Crystal record: HfZrTi2NbN5 (Imm2)

HfZrTi2NbN5 was built from HfTi3NbN5 (Imm2; itself made from TiN by substitution) by replacing 33.3% of the Ti by Zr in an ordered pattern.

r2SCAN: meta-GGA DFT (VASP), gave the structure
PBEsol: plane-wave DFT (Quantum ESPRESSO), relaxed for itself
MACE-MPA-0: machine-learned potential, relaxed for itself

Computing times, on virtual CPUs of a shared Intel Xeon server
Method | k-points | One run
r2SCAN (VASP) | 10×10×10 | not given
r2SCAN (GPAW) | 10×10×10 | 77 min on 8 CPUs
PBEsol (Quantum ESPRESSO) | 10×10×10 | not given
revTPSS (VASP) | 10×10×10 | not given
MACE-MPA-0 | n/a | 1 s on 1 CPU
One run is the wall time to compute the 10-atom cell from scratch, at fixed geometry with those k-points, plus any analysis of its bands, orbitals and charges, which differs between methods.

The density of states is a broadened average over interpolated bands, and can be 20% or more from the value at the Fermi level itself.

{"space_group": "Imm2 (No. 44)", "abc_angstrom": [3.121, 4.422, 15.58], "angles": [90, 90, 90], "sites": [["N", "2b", 0.5, 0, 0.4983], ["N", "2b", 0.5, 0, 0.105], ["N", "2b", 0, 0.5, 0.1993], ["N", "2b", 0.5, 0, 0.3004], ["N", "2b", 0, 0.5, 0.3971], ["Zr", "2a", 0, 0, 0.9972], ["Ti", "2a", 0, 0, 0.2055], ["Ti", "2a", 0, 0, 0.3953], ["Nb", "2a", 0, 0, 0.7994], ["Hf", "2a", 0, 0, 0.6024]]}

Property | r2SCAN | PBEsol | MACE-MPA-0
Formation energy (eV/atom) | −1.797 | −1.789 | −1.600
Volume per atom (Å³) | 10.75 | 10.52 | 10.92
Bulk modulus (GPa) | n/a | n/a | 262
Density of states within 0.4 eV of E_F (states/eV per atom) | 0.40 | 0.40 | n/a

It has no band gap in r2SCAN.

At 0 K, MACE-MPA-0 finds no imaginary vibration in a supercell of 80 atoms. Its r2SCAN energy of mixing from HfTi3NbN5 and HfZr3NbN5 in the Imm2 structure is +18 meV/atom.